Computed properties of TiZrCu4 (P4/mmm)

This crystal was modelled from ScZrCu4 (P4/mmm) by replacing Sc by Ti.

Structure relaxed by PBEsol in a DFT program. Also run on that structure: the hybrid HSE06. Relaxed separately: the machine-learned potential PET-OMat-S.

Computing times, on virtual CPUs of a shared AMD EPYC server
Method | k-points | One run
PBEsol | 12×12×5 | 54 s on 1 CPU
HSE06 | 10×10×4 | 62 s on 8 CPUs
PET-OMat-S | n/a | under 1 s on 1 CPU
One run is the wall time to compute the 6-atom cell from scratch, at fixed geometry with those k-points, plus any analysis of its bands, orbitals and charges, which differs between methods.

PBEsol: This metal's shear constants change too much with the k-mesh or smearing to give. The plasma energy is the unscreened one, from the bands' slopes on the Fermi surface, which was sampled on a fine grid of its own, and not on the k-mesh. It is not the plasmon's energy, which is shifted by transitions between bands. Among metals that have been measured, Drude fits to optical data mostly come within 10% of such values for simple and noble metals. They are up to about 40% lower for transition metals and their compounds, and lower still for strongly correlated ones. The mean over directions is a root mean square, and can be far from the value in any one direction: here the values in the basal plane and along c differ by a factor of up to 1.6. HSE06 tends to make a metal's bands too wide and its moments too large, so a GGA is often nearer to measurement. The spins were started parallel, and another order may lie lower.

The crystal is tetragonal (P4/mmm). Its primitive cell in fractional coordinates:
a, b, c = 3.178, 3.178, 8.274 Å; α, β, γ = 90°, 90°, 90°
Ti 0 0 0
Cu 0 0 0.3072
Cu 0 0 0.6928
Cu 0.5 0.5 0.1635
Cu 0.5 0.5 0.8365
Zr 0.5 0.5 0.5

Method | Formation energy (eV/atom) | Spin moment per atom (μB) | Volume per atom (Å³) | Drude plasma energy (mean over directions), in eV
PBEsol | −0.115 | 0.04 | 13.93 | 2.63
HSE06 | n/a | 0.08 | n/a | n/a
PET-OMat-S | −0.110 | n/a | 14.47 | n/a

It has no band gap in PBEsol, and the states at the Fermi level are mainly Ti d and Zr d. It has none in HSE06 either.

At 0 K, PET-OMat-S finds a vibration that is very soft or unstable.